Orthorhombic Fe4CoPd3B4 from first principles

This crystal was derived from Co5Ni3B4 (Amm2; itself made from Co2B by substitution) by replacing 80% of the Co by Fe in an ordered pattern, then replacing Ni by Pd.

Structure relaxed by r2SCAN in the program VASP. Relaxed separately: PBEsol (VASP) and the machine-learned potential PET-OMat-S.

Computing times, on virtual CPUs of a shared Intel Xeon server
Method | k-points | One run
r2SCAN (VASP) | 4×8×8 | not given
PBEsol (VASP) | 4×8×8 | not given
PET-OMat-S | n/a | under 1 s on 1 CPU
PBEsol+DMFT (w2dynamics) | 10×10×4 | 16 min on 16 CPUs
One run is the wall time to compute the 12-atom cell from scratch, at fixed geometry with those k-points, plus any analysis of its bands, orbitals and charges, which differs between methods. DMFT's k-points and times are for primitive cells, which can have fewer atoms, and one run covers its bands and all the iterations of its loop.

r2SCAN tends to overstate a metal's moments. The density of states is a broadened average over interpolated bands, and can be 20% or more from the value at the Fermi level itself. Bulk Fe4CoPd3B4 was computed with parallel spins. At its relaxed geometry under PBEsol, one antiparallel start ends about 115 meV per magnetic atom higher, and no other order was tried. That test may not hold for r2SCAN, which finds much larger moments.

The crystal is orthorhombic (Amm2). Its primitive cell in extended XYZ format, in Å:
12
Lattice="7.475 0 0 0 2.2156 3.718 0 -2.2156 3.718" pbc="T T T"
B 5.621 -0.932 3.729
B 5.621 0.932 3.729
B 1.854 0.932 3.729
B 1.854 -0.932 3.729
Fe 2.52 0 5.662
Fe 4.955 0 5.662
Fe 3.738 0 3.156
Fe 0 0 6.761
Co 0 0 4.305
Pd 3.738 0 0.629
Pd 6.196 0 1.763
Pd 1.279 0 1.763

Property | r2SCAN | PBEsol | PET-OMat-S
Formation energy (eV/atom) | −0.072 | −0.150 | −0.088
Spin moment per atom (μB) | 0.97 | 0.80 | n/a
Volume per atom (Å³) | 10.26 | 9.90 | 10.31
Bulk modulus (GPa) | n/a | n/a | 201
Density of states within 0.4 eV of E_F (states/eV per atom) | 0.48 | 0.68 | n/a

It has no band gap in r2SCAN, and the states at the Fermi level are mainly Fe d and Pd d. Dynamical mean-field theory (PBEsol+DMFT in w2dynamics; U = 7.3 eV and J = 0.88 eV on Co d; U = 6.6 eV and J = 0.82 eV on Fe d; U = 5.1 eV and J = 0.7 eV on Pd d) describes the paramagnet at 600 K. Such results depend on U and J. The paramagnet is a bad metal, in which d electrons of Fe scatter too strongly to form quasiparticles, so it has no mass enhancement. It has unscreened d moments of up to 2.2 μB.

At 0 K, PET-OMat-S finds no imaginary vibration in a supercell of 48 atoms.